Relaxed structures from a DFT study of Be on Cu's site in Cu2O (Pn-3m)

They can include metastable forms and reference structures, such as a clean host or a free molecule. Learned potentials proposed many of the starting structures, and made any amorphous part.

A periodic cell (1 Be, 35 Cu and 18 O atoms, charge +1), relaxed in r2SCAN:
54
Lattice="0 -4.2466 -8.4931 -8.4931 0 4.2466 -4.2466 8.4931 0" pbc="T T T"
Be -4.449 4.082 -8.124
O -3.193 1.062 -7.399
Cu -4.261 2.14 -6.355
Cu -6.356 4.239 -6.373
Cu -4.285 -2.146 -6.324
Cu -2.109 -0.01 -6.346
O -1.003 -1.091 -5.328
O -9.545 3.154 -5.322
O -5.312 3.19 -5.275
O -5.38 -1.112 -5.24
Cu -6.518 -2.262 -4.325
Cu -2.096 -2.11 -4.245
Cu -4.257 -0.071 -4.197
Cu -8.486 -0.026 -4.248
Cu -10.576 2.074 -4.234
Cu -6.374 2.091 -4.233
Cu -2.119 2.114 -4.243
Cu -8.523 4.252 -4.24
Cu -4.259 4.273 -4.203
O -7.669 -3.421 -3.38
O -3.134 0.992 -3.171
O -7.454 1.05 -3.16
O -7.42 5.31 -3.199
Cu -8.544 -2.222 -2.204
Cu -10.729 4.181 -2.208
Cu -6.375 -0.031 -2.132
Cu -8.526 2.139 -2.115
Cu -4.21 2.095 -2.135
Cu -6.364 4.253 -2.12
Cu -8.487 6.351 -2.13
Cu -2.002 0.09 -2.009
Cu -4.187 6.51 -1.996
O -5.312 -1.097 -1.068
O -9.608 3.234 -1.079
O -5.281 3.181 -1.091
O -5.098 7.672 -0.822
Cu -8.484 0.005 0.012
Cu -4.237 -0.026 -0.007
Cu -6.346 2.127 -0.017
Cu -2.174 2.149 0.001
Cu -8.486 4.279 -0.035
Cu -4.258 4.251 0.009
Cu -10.647 6.377 0.022
Cu -6.269 6.472 0.062
O -7.37 5.324 1.015
O -7.415 1.085 1.069
O -3.199 1.06 1.084
O -11.742 5.378 1.121
Cu -6.322 -0.002 2.084
Cu -8.5 2.197 2.064
Cu -6.381 4.224 2.135
Cu -10.656 4.283 2.14
Cu -8.466 6.349 2.104
O -9.587 3.189 3.174

A periodic cell (1 Be, 35 Cu and 18 O atoms, charge -1), relaxed in r2SCAN:
54
Lattice="0 -4.2466 -8.4931 -8.4931 0 4.2466 -4.2466 8.4931 0" pbc="T T T"
Be -0.285 -4.1 -8.35
O -3.2 1.067 -7.297
Cu -6.157 4.34 -6.733
Cu -2.066 -0.005 -6.29
Cu -4.363 2.085 -6.251
Cu -4.556 -1.929 -6.212
O -0.889 -1.115 -5.37
O -9.578 3.127 -5.334
O -5.561 3.137 -5.297
O -5.584 -0.867 -5.097
Cu -4.384 4.207 -4.362
Cu -6.496 -2.257 -4.289
Cu -2.03 -2.094 -4.291
Cu -8.638 -0.055 -4.225
Cu -10.559 2.004 -4.209
Cu -6.551 2.062 -4.19
Cu -2.138 2.074 -4.156
Cu -8.552 4.227 -4.241
Cu -4.316 0.037 -4.096
O -11.686 4.878 -3.468
O -7.414 5.34 -3.28
O -7.524 0.925 -3.106
O -3.123 0.974 -3.029
Cu -8.558 -2.37 -2.323
Cu -10.619 4.006 -2.249
Cu -6.367 4.278 -2.188
Cu -4.02 6.451 -2.17
Cu -4.148 -2.082 -2.149
Cu -6.329 -0.034 -2.079
Cu -8.55 2.05 -2.054
Cu -4.251 2.098 -2.068
Cu -1.874 0.051 -1.976
O -5.302 3.262 -1.077
O -5.162 -1.023 -1.045
O -9.577 3.165 -0.981
O -4.84 7.563 -0.951
Cu -8.46 4.322 -0.06
Cu -10.557 6.377 -0.1
Cu -8.437 0.016 0.004
Cu -6.396 2.238 0.03
Cu -4.294 4.343 0.049
Cu -6.117 6.545 0.022
Cu -4.316 0.16 0.119
Cu -1.826 1.769 0.064
O -11.736 5.313 0.835
O -7.364 5.467 0.897
O -7.466 1.161 1.105
O -3.472 1.327 1.24
Cu -10.746 4.299 2.017
Cu -8.485 6.415 2.026
Cu -6.321 0.039 2.07
Cu -8.613 2.231 2.11
Cu -6.49 4.387 2.13
O -9.769 3.258 3.15

A periodic cell (1 Be, 35 Cu and 18 O atoms, atomic moments summing to 0.9 μB), relaxed in r2SCAN:
54
Lattice="0 -4.2466 -8.4931 -8.4931 0 4.2466 -4.2466 8.4931 0" pbc="T T T"
Be -0.407 -4.001 -8.316
O -3.147 1.018 -7.386
Cu -6.386 4.273 -6.4
Cu -4.366 -2.102 -6.312
Cu -2.057 -0.031 -6.333
Cu -4.228 2.044 -6.296
O -9.555 3.137 -5.356
O -0.955 -1.106 -5.311
O -5.309 3.193 -5.33
O -5.407 -1.044 -5.211
Cu -6.503 -2.247 -4.32
Cu -2.08 -2.121 -4.259
Cu -6.361 2.124 -4.25
Cu -8.565 4.258 -4.262
Cu -8.496 0.03 -4.244
Cu -4.263 -0.023 -4.175
Cu -10.548 2.042 -4.237
Cu -2.126 2.126 -4.242
Cu -4.278 4.264 -4.221
O -7.648 -3.434 -3.423
O -7.429 1.081 -3.164
O -7.438 5.314 -3.24
O -3.12 1.007 -3.145
Cu -10.729 4.135 -2.283
Cu -8.57 -2.262 -2.231
Cu -6.368 4.27 -2.162
Cu -8.506 6.343 -2.162
Cu -6.362 -0.012 -2.138
Cu -8.523 2.148 -2.123
Cu -4.22 2.108 -2.141
Cu -1.978 0.092 -2.003
Cu -4.142 6.528 -1.986
O -5.325 -1.112 -1.084
O -9.623 3.234 -1.099
O -5.285 3.215 -1.107
O -5.065 7.671 -0.821
Cu -8.5 4.294 -0.082
Cu -8.473 0.024 0.028
Cu -4.313 -0.007 0.005
Cu -2.13 2.091 0.041
Cu -6.364 2.17 -0.026
Cu -4.259 4.268 0.015
Cu -10.656 6.37 0.018
Cu -6.231 6.486 0.075
O -7.375 5.329 0.965
O -7.424 1.13 1.073
O -3.301 1.095 1.1
O -11.757 5.367 1.108
Cu -6.323 0.013 2.064
Cu -8.517 2.225 2.079
Cu -10.669 4.29 2.149
Cu -6.39 4.266 2.126
Cu -8.465 6.355 2.056
O -9.597 3.216 3.202

A periodic cell (1 Be, 79 Cu and 40 O atoms, charge +1), relaxed in r2SCAN:
120
Lattice="4.2466 8.4931 8.4931 8.4931 -4.2466 8.4931 4.2466 8.4931 -8.4931" pbc="T T T"
Cu 6.363 6.408 -4.261
Cu 6.388 10.621 -4.261
Cu 4.262 8.506 -4.208
O 5.316 5.327 -3.192
O 5.324 9.589 -3.173
Cu 2.098 4.196 -2.069
Cu 6.377 4.258 -2.129
Cu 8.533 6.344 -2.12
Cu 4.238 6.36 -2.11
Cu 6.389 8.502 -2.132
Cu 8.491 10.615 -2.146
Cu 6.388 12.76 -2.112
O 7.443 7.414 -1.082
O 7.447 11.683 -1.063
O 3.117 3.104 -0.981
Cu 1.971 1.962 -0.082
Cu 4.198 4.207 0.031
Cu 8.498 4.244 0
Cu 6.368 6.356 -0.019
Cu 10.555 6.418 0
Cu 4.244 8.486 0.012
Cu 8.494 8.482 -0.007
Cu 6.379 10.616 -0.005
Cu 8.5 12.747 0.003
Be 12.544 4.084 0.366
O 0.801 0.827 0.855
O 5.282 1.043 1.04
O 5.3 5.289 1.04
O 9.57 5.29 1.077
O 9.566 9.539 1.061
O 5.318 9.554 1.062
O 9.543 13.821 1.082
Cu 2.021 -0.028 2.009
Cu 12.691 6.29 2.021
Cu 4.234 2.11 2.107
Cu 8.518 2.118 2.096
Cu 2.117 4.234 2.119
Cu 6.372 4.237 2.109
Cu 10.627 4.228 2.144
Cu 8.496 6.346 2.148
Cu 4.263 6.364 2.123
Cu 6.383 8.488 2.126
Cu 10.648 8.481 2.119
Cu 8.497 10.608 2.114
Cu 10.627 12.767 2.146
Cu 8.473 14.876 2.144
O 3.126 -1.007 3.123
O 11.758 7.419 3.147
O 3.203 3.192 3.175
O 7.451 3.176 3.166
O 11.677 3.187 3.237
O 7.425 7.41 3.203
O 7.441 11.706 3.155
O 11.695 11.703 3.203
Cu 4.223 0.011 4.199
Cu 6.373 2.119 4.222
Cu 8.51 4.238 4.236
Cu 10.673 6.386 4.225
Cu 8.484 8.502 4.248
Cu 12.792 8.499 4.229
Cu 6.39 10.63 4.218
Cu 8.498 12.747 4.247
Cu 8.486 -0.01 4.252
Cu 10.6 2.109 4.281
Cu 4.215 4.275 4.278
Cu 6.328 6.379 4.274
Cu 4.26 8.507 4.258
Cu 10.619 10.64 4.254
Cu 12.779 12.73 4.283
O 9.553 1.029 5.342
O 5.294 1.057 5.271
O 9.598 5.309 5.267
O 5.333 9.579 5.303
O 9.542 9.581 5.307
O 13.82 9.575 5.321
O 5.228 5.37 5.362
O 13.877 13.741 5.367
Cu 8.496 -2.066 6.314
Cu 6.343 -0.003 6.349
Cu 8.525 6.354 6.34
Cu 6.425 8.489 6.311
Cu 8.487 2.131 6.37
Cu 10.62 4.236 6.367
Cu 6.331 4.287 6.374
Cu 12.737 6.397 6.382
Cu 10.604 8.512 6.371
Cu 8.454 10.605 6.396
Cu 12.756 10.635 6.382
Cu 4.328 6.52 6.499
Cu 15.008 12.808 6.497
O 7.406 -1.065 7.415
O 7.41 3.206 7.411
O 11.667 3.174 7.449
O 7.432 7.395 7.4
O 11.658 7.446 7.446
O 11.675 11.681 7.437
O 16.166 11.918 7.681
Cu 8.476 -0.02 8.49
Cu 6.361 2.129 8.482
Cu 10.6 2.107 8.505
Cu 8.486 4.244 8.493
Cu 6.411 6.309 8.483
Cu 10.609 6.364 8.508
Cu 8.467 8.478 8.47
Cu 12.757 8.516 8.471
Cu 10.598 10.6 8.474
Cu 14.976 10.717 8.529
O 13.85 9.603 9.485
O 9.53 1.041 9.561
O 9.541 5.301 9.574
Cu 8.492 2.13 10.629
Cu 10.609 4.241 10.638
Cu 8.457 6.385 10.602
Cu 12.743 6.38 10.608
Cu 10.591 8.477 10.605
Cu 14.866 8.509 10.573
O 11.703 3.19 11.686
O 11.664 7.429 11.674
Cu 10.643 2.141 12.758
Cu 10.64 6.339 12.759

A periodic cell (1 Be, 79 Cu and 40 O atoms, charge -1), relaxed in r2SCAN:
120
Lattice="4.2466 8.4931 8.4931 8.4931 -4.2466 8.4931 4.2466 8.4931 -8.4931" pbc="T T T"
Cu 6.342 10.535 -4.35
Cu 6.324 6.318 -4.222
O 5.272 9.483 -3.288
O 5.276 5.254 -3.141
Cu 6.35 8.454 -2.203
Cu 8.473 10.683 -2.156
Cu 6.402 4.21 -2.12
Cu 4.184 6.314 -2.1
Cu 8.512 6.329 -2.1
Cu 6.42 12.758 -2.121
O 7.427 7.449 -1.1
O 3.139 3.135 -1.043
O 7.478 11.735 -1.02
Cu 2.144 1.873 -0.134
Cu 4.176 4.241 0.007
Cu 10.873 6.037 0.047
Cu 6.345 6.392 -0.03
Cu 8.411 8.529 0.032
Cu 6.354 10.67 -0.021
Cu 8.386 4.345 0.054
Be 12.467 4.391 0.147
Cu 10.561 10.573 0.068
Cu 8.538 12.775 0.068
O 1.043 0.673 0.751
O 5.344 1.031 0.988
O 5.257 5.328 1.028
O 5.233 9.608 0.978
O 9.317 5.466 1.148
O 9.504 9.513 1.152
O 9.575 13.824 1.173
Cu 10.798 4.332 1.79
Cu 12.706 6.122 1.874
Cu 2.116 -0.221 1.961
Cu 4.247 2.073 2.037
Cu 8.508 2.153 2.015
Cu 2.091 4.157 2.043
Cu 6.35 4.275 2.091
Cu 4.245 6.393 2.134
Cu 10.657 8.455 2.141
Cu 6.28 8.608 2.117
Cu 8.293 6.522 2.192
Cu 8.435 10.627 2.158
Cu 10.65 12.725 2.185
Cu 8.415 14.805 2.242
O 11.838 7.342 3.031
O 3.17 3.117 3.107
O 7.435 3.177 3.118
O 3.149 -1.154 3.171
O 11.498 3.171 3.165
O 7.344 11.721 3.168
O 11.777 11.676 3.194
O 7.296 7.618 3.288
Cu 10.731 6.372 4.146
Cu 4.164 -0.027 4.21
Cu 6.349 2.124 4.164
Cu 4.214 4.191 4.192
Cu 12.629 4.195 4.19
Cu 8.475 4.26 4.186
Cu 12.817 8.42 4.159
Cu 8.404 -0.055 4.274
Cu 10.49 2.11 4.263
Cu 6.328 6.402 4.275
Cu 4.267 8.527 4.343
Cu 8.463 8.603 4.309
Cu 10.707 10.62 4.259
Cu 6.315 10.662 4.275
Cu 8.439 12.733 4.258
Cu 12.833 12.673 4.337
O 5.203 1.123 5.201
O 9.606 5.329 5.176
O 9.47 1.013 5.333
O 5.304 5.222 5.262
O 13.83 9.501 5.267
O 9.63 9.588 5.337
O 5.306 9.618 5.414
O 13.886 13.668 5.478
Cu 6.195 0.052 6.322
Cu 10.594 4.233 6.289
Cu 8.551 6.334 6.295
Cu 12.742 6.322 6.296
Cu 6.465 8.464 6.308
Cu 12.795 10.587 6.338
Cu 8.387 -2.038 6.385
Cu 10.553 -0.051 6.388
Cu 8.417 2.094 6.393
Cu 6.358 4.191 6.37
Cu 10.685 8.476 6.362
Cu 8.503 10.604 6.394
Cu 4.517 6.392 6.456
Cu 15.125 12.765 6.551
O 7.209 -1.013 7.396
O 11.601 3.165 7.413
O 7.47 7.33 7.393
O 11.749 7.402 7.418
O 11.765 11.665 7.412
O 7.383 3.151 7.495
O 16.391 11.792 7.603
Cu 8.339 -0.011 8.441
Cu 12.679 4.246 8.444
Cu 8.54 8.419 8.434
Cu 12.822 8.53 8.416
Cu 10.567 2.061 8.466
Cu 8.493 4.215 8.511
Cu 6.469 6.249 8.523
Cu 10.655 6.354 8.476
Cu 10.69 10.598 8.462
Cu 15.135 10.723 8.535
O 13.879 9.666 9.417
O 9.499 0.964 9.493
O 9.6 5.272 9.54
Cu 14.846 8.565 10.547
Cu 8.504 2.059 10.598
Cu 10.643 4.23 10.648
Cu 8.49 6.301 10.599
Cu 12.663 6.372 10.589
Cu 10.601 8.465 10.6
O 11.726 3.209 11.744
O 11.585 7.367 11.707
Cu 10.656 2.103 12.745
Cu 10.596 6.27 12.822

A periodic cell (1 Be, 79 Cu and 40 O atoms, atomic moments summing to 0.9 μB), relaxed in r2SCAN:
120
Lattice="4.2466 8.4931 8.4931 8.4931 -4.2466 8.4931 4.2466 8.4931 -8.4931" pbc="T T T"
Cu 6.354 6.398 -4.269
Cu 6.381 10.604 -4.259
Cu 4.244 8.47 -4.248
O 5.317 5.321 -3.183
O 5.311 9.545 -3.204
Cu 6.371 4.232 -2.136
Cu 8.52 6.341 -2.126
Cu 4.239 6.365 -2.114
Cu 6.39 8.488 -2.145
Cu 8.495 10.605 -2.146
Cu 6.397 12.733 -2.128
O 7.446 7.416 -1.08
O 7.468 11.686 -1.062
O 3.113 3.137 -0.991
Cu 2.002 1.967 -0.083
Cu 4.191 4.228 0.033
Cu 8.42 4.226 0.01
Cu 10.613 6.322 0.037
Cu 6.369 6.362 -0.011
Cu 4.25 8.501 -0.003
Cu 8.487 8.483 0.003
Cu 6.388 10.625 -0.013
Cu 10.621 10.584 0.001
Cu 8.524 12.744 0.013
Be 12.346 4.468 0.181
O 0.84 0.8 0.812
O 5.276 1.03 1.044
O 5.298 5.298 1.05
O 5.319 9.568 1.049
O 9.459 5.311 1.076
O 9.568 9.517 1.081
O 9.586 13.782 1.103
Cu 2.024 -0.106 1.944
Cu 12.667 6.223 1.993
Cu 4.235 2.106 2.109
Cu 8.502 2.101 2.073
Cu 2.138 4.231 2.116
Cu 6.366 4.227 2.107
Cu 10.598 4.263 2.091
Cu 4.262 6.371 2.134
Cu 6.367 8.509 2.134
Cu 10.647 8.458 2.136
Cu 8.501 10.602 2.123
Cu 6.384 12.761 2.068
Cu 8.418 6.379 2.154
Cu 10.649 12.705 2.152
Cu 8.5 14.797 2.196
O 3.127 -1.021 3.118
O 11.763 7.376 3.133
O 7.434 3.148 3.155
O 3.201 3.18 3.185
O 11.655 3.19 3.166
O 7.387 7.444 3.241
O 7.442 11.705 3.152
O 11.722 11.663 3.223
Cu 4.217 -0.003 4.199
Cu 8.487 -0.006 4.247
Cu 6.365 2.094 4.221
Cu 10.603 2.128 4.247
Cu 8.487 4.216 4.226
Cu 10.664 6.368 4.22
Cu 12.789 8.467 4.209
Cu 6.386 10.642 4.221
Cu 8.498 12.756 4.238
Cu 4.205 4.266 4.291
Cu 6.31 6.38 4.297
Cu 8.477 8.511 4.277
Cu 10.632 10.623 4.28
Cu 12.788 12.711 4.3
O 5.292 1.035 5.277
O 9.558 1.05 5.314
O 9.574 5.295 5.251
O 13.825 9.54 5.3
O 5.333 9.599 5.314
O 9.543 9.581 5.335
O 5.224 5.35 5.379
O 13.875 13.739 5.375
Cu 8.493 -2.048 6.329
Cu 10.614 4.237 6.349
Cu 8.519 6.352 6.327
Cu 6.428 8.488 6.304
Cu 6.339 -0.018 6.366
Cu 10.6 -0.011 6.407
Cu 8.487 2.127 6.36
Cu 6.324 4.258 6.384
Cu 12.738 6.36 6.358
Cu 10.607 8.49 6.375
Cu 8.448 10.617 6.404
Cu 12.75 10.588 6.36
Cu 4.362 6.518 6.532
Cu 15.011 12.803 6.5
O 7.409 3.179 7.42
O 11.671 3.19 7.438
O 7.429 7.383 7.393
O 11.672 7.414 7.431
O 11.664 11.635 7.411
O 7.395 -1.072 7.45
O 16.173 11.909 7.69
Cu 8.476 -0.001 8.489
Cu 10.614 2.118 8.496
Cu 8.487 4.226 8.494
Cu 6.44 6.281 8.495
Cu 10.617 6.347 8.503
Cu 8.456 8.464 8.475
Cu 12.77 8.492 8.45
Cu 10.598 10.572 8.472
Cu 14.995 10.714 8.55
O 13.846 9.591 9.468
O 9.558 1.038 9.551
O 9.545 5.288 9.569
Cu 8.517 2.103 10.636
Cu 10.617 4.235 10.636
Cu 8.463 6.376 10.597
Cu 12.744 6.385 10.605
Cu 10.592 8.47 10.607
O 11.707 3.197 11.702
O 11.663 7.422 11.68
Cu 10.645 2.129 12.756
Cu 12.753 4.276 12.766
Cu 10.636 6.337 12.766

A periodic cell (1 Be, 35 Cu and 18 O atoms, charge +1), relaxed in HSE06:
54
Lattice="0 -4.2466 -8.4931 -8.4931 0 4.2466 -4.2466 8.4931 0" pbc="T T T"
Be -4.418 4.114 -8.18
O -3.187 1.064 -7.415
Cu -6.375 -0.029 -6.353
Cu -2.112 -0.009 -6.353
Cu -4.249 2.117 -6.353
Cu -6.372 4.245 -6.362
Cu -4.281 -2.135 -6.33
O -1.015 -1.085 -5.323
O -9.537 3.161 -5.322
O -5.302 3.192 -5.303
O -5.374 -1.115 -5.237
Cu -6.514 -2.251 -4.304
Cu -2.097 -2.11 -4.238
Cu -4.256 -0.06 -4.202
Cu -8.505 -0.006 -4.244
Cu -10.59 2.098 -4.243
Cu -6.374 2.112 -4.237
Cu -2.117 2.113 -4.238
Cu -8.499 4.245 -4.24
Cu -4.265 4.274 -4.207
O -7.676 -3.419 -3.362
O -3.131 0.991 -3.17
O -7.452 1.059 -3.167
O -7.421 5.317 -3.188
Cu -8.545 -2.208 -2.194
Cu -10.723 4.192 -2.194
Cu -6.388 -0.025 -2.126
Cu -8.524 2.14 -2.112
Cu -4.211 2.086 -2.143
Cu -6.353 4.254 -2.125
Cu -8.496 6.355 -2.121
Cu -2.009 0.067 -2.014
Cu -4.19 6.506 -1.997
O -5.321 -1.089 -1.064
O -9.606 3.228 -1.077
O -5.279 3.173 -1.093
O -5.108 7.656 -0.808
Cu -8.472 -0.001 0.002
Cu -4.251 -0.014 -0.004
Cu -6.354 2.129 -0.015
Cu -2.157 2.145 0.006
Cu -4.244 4.239 0
Cu -8.494 4.272 -0.028
Cu -10.65 6.37 0.012
Cu -6.282 6.441 0.05
O -7.375 5.309 1.024
O -7.416 1.078 1.07
O -3.194 1.062 1.08
O -11.742 5.376 1.116
Cu -6.335 -0.002 2.101
Cu -8.499 2.162 2.092
Cu -10.651 4.281 2.13
Cu -8.464 6.346 2.098
O -9.583 3.19 3.174

A periodic cell (1 Be, 35 Cu and 18 O atoms, net moment 1 μB), relaxed in HSE06:
54
Lattice="0 -4.2466 -8.4931 -8.4931 0 4.2466 -4.2466 8.4931 0" pbc="T T T"
Be -0.364 -4.017 -8.33
O -3.155 1.028 -7.38
Cu -6.382 4.29 -6.419
Cu -4.38 -2.086 -6.31
Cu -2.074 -0.041 -6.334
Cu -4.24 2.073 -6.312
O -0.965 -1.102 -5.308
O -9.55 3.143 -5.345
O -5.329 3.185 -5.318
O -5.41 -1.021 -5.211
Cu -6.488 -2.24 -4.317
Cu -8.512 4.24 -4.273
Cu -2.083 -2.113 -4.247
Cu -8.512 0.027 -4.249
Cu -4.258 -0.01 -4.179
Cu -10.576 2.06 -4.243
Cu -6.378 2.132 -4.233
Cu -2.124 2.118 -4.234
Cu -4.282 4.256 -4.241
O -7.61 -3.45 -3.43
O -7.449 1.077 -3.163
O -7.429 5.315 -3.22
O -3.121 1.008 -3.135
Cu -10.712 4.136 -2.265
Cu -8.585 -2.266 -2.248
Cu -4.26 -2.143 -2.156
Cu -6.393 -0.019 -2.134
Cu -4.21 2.11 -2.124
Cu -8.526 2.151 -2.113
Cu -6.356 4.272 -2.145
Cu -1.977 0.086 -1.991
Cu -4.14 6.506 -2.004
O -5.336 -1.109 -1.095
O -9.613 3.229 -1.078
O -5.28 3.212 -1.093
O -5.031 7.654 -0.832
Cu -8.495 4.288 -0.054
Cu -8.464 0.018 0.015
Cu -4.331 -0.004 -0.003
Cu -2.108 2.072 0.048
Cu -6.362 2.166 -0.02
Cu -4.231 4.251 0.015
Cu -10.665 6.358 -0.014
Cu -6.225 6.49 0.064
O -7.376 5.346 0.97
O -7.427 1.122 1.071
O -3.351 1.101 1.1
O -11.757 5.358 1.079
Cu -6.336 0.009 2.08
Cu -8.518 2.204 2.099
Cu -10.666 4.299 2.124
Cu -6.395 4.282 2.124
Cu -8.465 6.365 2.061
O -9.604 3.234 3.181

A periodic cell (1 Be, 35 Cu and 18 O atoms, charge -1), relaxed in HSE06:
54
Lattice="0 -4.2466 -8.4931 -8.4931 0 4.2466 -4.2466 8.4931 0" pbc="T T T"
Be -0.259 -4.09 -8.338
O -3.192 1.055 -7.308
Cu -6.156 4.338 -6.717
Cu -2.077 -0.041 -6.309
Cu -4.342 2.082 -6.264
Cu -4.533 -1.931 -6.222
O -0.893 -1.097 -5.347
O -9.569 3.128 -5.332
O -5.529 3.112 -5.278
O -5.543 -0.864 -5.116
Cu -6.478 -2.229 -4.295
Cu -2.031 -2.11 -4.306
Cu -8.505 4.233 -4.287
Cu -4.383 4.206 -4.348
Cu -8.633 -0.033 -4.238
Cu -10.597 2.04 -4.219
Cu -6.525 2.057 -4.17
Cu -2.135 2.084 -4.16
Cu -4.294 0.042 -4.097
O -7.42 -3.585 -3.479
O -7.394 5.327 -3.274
O -7.537 0.944 -3.107
O -3.11 0.98 -3.033
Cu -8.575 -2.351 -2.323
Cu -4.155 -2.105 -2.164
Cu -10.618 4.052 -2.241
Cu -6.348 4.283 -2.168
Cu -4.049 6.456 -2.153
Cu -6.367 -0.05 -2.094
Cu -8.549 2.069 -2.052
Cu -4.214 2.104 -2.054
Cu -1.887 0.045 -1.961
O -5.2 -1.054 -1.081
O -5.296 3.244 -1.071
O -9.585 3.174 -0.994
O -4.843 7.572 -0.92
Cu -10.592 6.375 -0.11
Cu -8.447 0.032 0.022
Cu -6.396 2.214 0.022
Cu -8.476 4.314 -0.05
Cu -6.132 6.528 0.015
Cu -4.346 0.119 0.077
Cu -1.845 1.787 0.08
Cu -4.256 4.284 0.058
O -11.758 5.328 0.854
O -7.373 5.45 0.904
O -7.471 1.167 1.119
O -3.532 1.277 1.212
Cu -10.752 4.316 2.015
Cu -8.471 6.426 2.026
Cu -6.34 0.038 2.096
Cu -8.608 2.239 2.134
Cu -6.482 4.382 2.13
O -9.766 3.284 3.142

A periodic cell (1 Be, 35 Cu and 18 O atoms, charge +1), relaxed in DD-RSH-CAM:
54
Lattice="0 -4.2466 -8.4931 -8.4931 0 4.2466 -4.2466 8.4931 0" pbc="T T T"
Be -4.309 4.213 -8.39
O -3.184 1.065 -7.432
Cu -6.375 -0.019 -6.354
Cu -2.119 -0.006 -6.361
Cu -6.393 4.249 -6.359
Cu -4.272 -2.133 -6.348
Cu -4.245 2.103 -6.35
O -5.353 -1.103 -5.257
O -1.033 -1.082 -5.32
O -9.534 3.189 -5.293
O -5.302 3.197 -5.32
Cu -6.488 -2.228 -4.303
Cu -2.098 -2.102 -4.22
Cu -8.495 -0.003 -4.238
Cu -4.25 -0.047 -4.213
Cu -10.591 2.112 -4.24
Cu -6.366 2.128 -4.244
Cu -2.126 2.112 -4.239
Cu -8.478 4.263 -4.216
Cu -4.261 4.263 -4.224
O -7.667 -3.408 -3.373
O -3.145 1.005 -3.164
O -7.445 1.073 -3.175
O -7.405 5.33 -3.153
Cu -8.562 -2.211 -2.191
Cu -10.724 4.182 -2.189
Cu -6.398 -0.022 -2.135
Cu -8.513 2.14 -2.109
Cu -4.228 2.089 -2.132
Cu -6.347 4.257 -2.098
Cu -8.499 6.363 -2.11
Cu -2.027 0.058 -2.019
Cu -4.187 6.47 -2.006
O -5.346 -1.094 -1.07
O -9.6 3.217 -1.07
O -5.292 3.161 -1.068
O -5.108 7.639 -0.815
Cu -8.488 -0.01 0.007
Cu -4.268 -0.023 -0.013
Cu -6.37 2.113 0.004
Cu -2.152 2.131 0.008
Cu -4.25 4.239 0.001
Cu -8.505 4.263 -0.009
Cu -10.659 6.35 0.003
Cu -6.29 6.434 0.073
O -7.404 5.309 1.046
O -7.433 1.053 1.086
O -3.206 1.052 1.061
O -11.728 5.341 1.11
Cu -6.345 -0.004 2.125
Cu -8.5 2.14 2.115
Cu -10.636 4.255 2.133
Cu -8.476 6.359 2.125
O -9.567 3.177 3.195

A periodic cell (1 Be, 35 Cu and 18 O atoms, net moment 1 μB), relaxed in DD-RSH-CAM:
54
Lattice="0 -4.2466 -8.4931 -8.4931 0 4.2466 -4.2466 8.4931 0" pbc="T T T"
Be -0.336 -4.039 -8.348
O -3.164 1.038 -7.378
Cu -6.395 4.278 -6.408
Cu -4.351 -2.086 -6.316
Cu -2.081 -0.026 -6.327
Cu -4.248 2.089 -6.321
O -0.974 -1.079 -5.29
O -9.539 3.149 -5.338
O -5.333 3.194 -5.315
O -5.4 -1.037 -5.231
Cu -6.486 -2.248 -4.33
Cu -8.483 4.235 -4.271
Cu -2.082 -2.096 -4.228
Cu -8.513 0.022 -4.249
Cu -4.278 -0.007 -4.187
Cu -10.581 2.071 -4.241
Cu -6.383 2.131 -4.237
Cu -2.138 2.127 -4.237
Cu -4.281 4.261 -4.236
O -7.605 -3.462 -3.444
O -7.45 1.075 -3.168
O -7.429 5.328 -3.204
O -3.144 1.014 -3.148
Cu -10.714 4.131 -2.266
Cu -8.595 -2.261 -2.244
Cu -4.26 -2.135 -2.147
Cu -6.395 -0.02 -2.139
Cu -8.521 2.149 -2.116
Cu -4.222 2.117 -2.135
Cu -6.354 4.277 -2.142
Cu -1.981 0.086 -2.006
Cu -4.127 6.501 -2.005
O -5.34 -1.103 -1.093
O -9.61 3.22 -1.085
O -5.281 3.214 -1.094
O -5.021 7.645 -0.839
Cu -8.454 0.024 0.015
Cu -4.317 -0.005 -0.006
Cu -2.136 2.088 0.032
Cu -6.366 2.17 -0.022
Cu -8.515 4.286 -0.045
Cu -4.224 4.25 0.011
Cu -10.658 6.355 -0.015
Cu -6.225 6.478 0.07
O -7.393 5.335 0.982
O -7.424 1.124 1.074
O -3.322 1.098 1.093
O -11.741 5.353 1.08
Cu -6.34 0.008 2.091
Cu -8.518 2.191 2.105
Cu -10.661 4.286 2.124
Cu -6.402 4.277 2.132
Cu -8.467 6.361 2.075
O -9.605 3.219 3.188

A periodic cell (36 Cu and 18 O atoms), relaxed in DD-RSH-CAM:
54
Lattice="0 -4.2466 -8.4931 -8.4931 0 4.2466 -4.2466 8.4931 0" pbc="T T T"
O -3.218 1.057 -7.424
Cu -4.29 -2.111 -6.366
Cu -2.147 0.006 -6.362
Cu -4.288 2.119 -6.373
Cu -6.424 4.239 -6.37
O -5.344 -1.043 -5.306
O -1.076 -1.044 -5.301
O -9.598 3.176 -5.313
O -5.356 3.179 -5.319
Cu -2.143 -2.117 -4.256
Cu -6.414 2.12 -4.252
Cu -8.527 4.241 -4.262
Cu -4.293 4.247 -4.261
Cu -6.404 -2.107 -4.246
Cu -8.542 0.004 -4.243
Cu -4.277 0.012 -4.242
Cu -10.654 2.117 -4.246
Cu -2.158 2.128 -4.246
O -7.464 -3.172 -3.185
O -7.466 1.058 -3.183
O -3.212 1.069 -3.175
O -7.457 5.307 -3.209
Cu -8.514 -2.107 -2.118
Cu -4.271 -2.129 -2.144
Cu -6.399 -0.005 -2.129
Cu -2.148 0.005 -2.115
Cu -8.531 2.12 -2.128
Cu -4.28 2.13 -2.12
Cu -6.402 4.248 -2.14
Cu -10.652 4.251 -2.13
Cu -4.279 6.373 -2.132
O -5.333 -1.073 -1.079
O -9.595 3.183 -1.072
O -5.346 3.193 -1.068
O -5.333 7.43 -1.06
Cu -8.511 0.02 0.012
Cu -4.284 -0.005 -0.009
Cu -0.029 0.005 0.001
Cu -6.401 2.139 0.005
Cu -2.18 2.13 0.001
Cu -8.534 4.245 -0.009
Cu -4.282 4.249 0
Cu -10.648 6.364 -0.018
Cu -6.403 6.37 -0.004
O -11.719 5.31 1.041
O -7.457 1.086 1.078
O -3.241 1.07 1.059
O -7.473 5.309 1.054
Cu -6.403 0.009 2.129
Cu -8.541 2.138 2.132
Cu -10.667 4.251 2.114
Cu -6.41 4.257 2.123
Cu -8.537 6.368 2.115
O -9.615 3.194 3.189
